Computed properties of W2MoSe4Te2 (Cm)

This crystal was modelled from W2MoS4Te2 (Cm; itself made from WS2 by substitution) by replacing S by Se.

Method
The geometry is from HSE06+D3 (VASP, 450 eV cutoff) under symmetry constraints. Values from r2SCAN+D3(BJ) (VASP) and the machine-learned potential PET-OMAD-S+D3(BJ) follow a separate relaxation.

Computing times, on virtual CPUs of a shared Intel Xeon server
Method | k-points | One run
HSE06+D3 (VASP) | 4×2×4 | 12 min on 16 CPUs
r2SCAN+D3(BJ) (VASP) | 7×4×7 | 4.6 min on 2 CPUs
PET-OMAD-S+D3(BJ) | n/a | under 1 s on 1 CPU
One run is the wall time to compute the 9-atom cell from scratch, at fixed geometry with those k-points, plus any analysis of its bands, orbitals and charges, which differs between methods. Semilocal runs correct the energies, forces and stresses of HSE06+D3 (VASP) for a coarse k-mesh, and a single run's time leaves them out.

Spin-orbit coupling is left out of the properties listed below, though the crystal holds Te and W. HSE06+D3 (VASP): In tests on layered crystals, this functional mostly had a layer's own lattice within 1%, but put the layers 2 to 3% too far apart. The HSE06+D3 k-mesh is coarse, which can put its gap about 0.1 eV off.

Structure
The crystal is monoclinic (Cm). Its primitive cell in extended XYZ format, in Å:
9
Lattice="3.3411 0 0 0 -7.0399 -0.0141 -1.6706 2.3599 -8.347" pbc="T T T"
Se 0 -0.527 -4.166
Se 1.671 -3.671 -6.07
Se 1.671 0.191 -6.936
Se 1.671 -1.324 -1.383
Mo 1.671 0.77 -2.799
Te 0 -4.215 -3.261
Te 1.671 -5.04 -0.416
W 0 1.534 -5.601
W 1.671 2.295 -8.328

Properties
Property | Method and value
Band gap (eV) | HSE06+D3 gives 1.40, r2SCAN+D3(BJ) gives 0.99
Formation energy (eV/atom) | r2SCAN+D3(BJ) gives −0.478, PET-OMAD-S+D3(BJ) gives −0.437
Volume per atom (Å³) | HSE06+D3 gives 21.83, r2SCAN+D3(BJ) gives 22.21, PET-OMAD-S+D3(BJ) gives 20.13
Bulk modulus (GPa) | PET-OMAD-S+D3(BJ) gives 72
Harmonic-mean hole mass (m_e) | r2SCAN+D3(BJ) gives 0.95

In HSE06+D3 the gap is indirect; the valence edge is mainly W d and Mo d.

Stability
At 0 K, PET-OMAD-S+D3(BJ) finds no imaginary vibration in a supercell of 72 atoms.